Relaxed structures: GaAl3O6

In GaAl3O6, every Ga atom was replaced by Sc, Y or In. Each began in the structure of GaAl3O6, and the atoms and the lattice relaxed within its symmetry.

ScAl3O6 (R-3), relaxed in PBEsol (VASP):
{"group": "R-3", "cell": {"a": 4.862, "c": 14.819}, "sites": [["Al", "3a", 0, 0, 0], ["Al", "6c", 0, 0, 0.3146], ["O", "18f", 0.0085, 0.6881, 0.5987], ["Sc", "3b", 0, 0, 0.5]]}

InAl3O6 (R-3), relaxed in PBEsol (VASP):
{"group": "R-3", "cell": {"a": 4.88, "c": 15.229}, "sites": [["Al", "3a", 0, 0, 0], ["Al", "6c", 0, 0, 0.3161], ["In", "3b", 0, 0, 0.5], ["O", "18f", 0.0086, 0.3221, 0.601]]}

ScAl3O6 (R-3), held on the lattice of GaAl3O6, relaxed in PBEsol (VASP):
{"group": "R-3", "cell": {"a": 4.848, "c": 13.906}, "sites": [["Al", "3a", 0, 0, 0], ["Al", "6c", 0, 0, 0.31], ["O", "18f", 0.0087, 0.6563, 0.2629], ["Sc", "3b", 0, 0, 0.5]]}
